Relaxed structures: GaAlNP

In GaAlNP, one Al atom in 7 was replaced by Si or Ge. All runs used one cell of 28 atoms, in which the atoms and the lattice relaxed.

GaAlNP (R3m), relaxed in PBE (VASP):
{"group": "R3m", "cell": {"a": 3.474, "c": 17.981}, "sites": [["Al", "3a", 0, 0, 0.4229], ["Ga", "3a", 0, 0, 0.5624], ["N", "3a", 0, 0, 0.0577], ["P", "3a", 0, 0, 0.957]]}

Si substituting for Al in GaAlNP (R3m), 1 in 7, relaxed in PBE (VASP):
{"group": "R3", "cell": {"a": 9.235, "c": 17.829}, "sites": [["Al", "9b", 0.0412, 0.8042, 0.6605], ["Al", "9b", 0.1475, 0.4286, 0.9948], ["Ga", "3a", 0, 0, 0.134], ["Ga", "9b", 0.0465, 0.8093, 0.7997], ["Ga", "9b", 0.1406, 0.4291, 0.1354], ["N", "3a", 0, 0, 0.6287], ["N", "9b", 0.0501, 0.8139, 0.2946], ["N", "9b", 0.1593, 0.4507, 0.6312], ["P", "3a", 0, 0, 0.5274], ["P", "9b", 0.0478, 0.8082, 0.1928], ["P", "9b", 0.1457, 0.4334, 0.5286], ["Si", "3a", 0, 0, 0.997]]}

Ge substituting for Al in GaAlNP (R3m), 1 in 7, relaxed in PBE (VASP):
{"group": "R3", "cell": {"a": 9.318, "c": 17.872}, "sites": [["Al", "9b", 0.0341, 0.2287, 0.9594], ["Al", "9b", 0.1527, 0.715, 0.2897], ["Ga", "3a", 0, 0, 0.1524], ["Ga", "9b", 0.0504, 0.2374, 0.8202], ["Ga", "9b", 0.1477, 0.7134, 0.1479], ["Ge", "3a", 0, 0, 0.2987], ["N", "3a", 0, 0, 0.6566], ["N", "9b", 0.0459, 0.437, 0.991], ["N", "9b", 0.1375, 0.7049, 0.6576], ["P", "3a", 0, 0, 0.757], ["P", "9b", 0.0504, 0.2485, 0.4212], ["P", "9b", 0.1411, 0.712, 0.758]]}
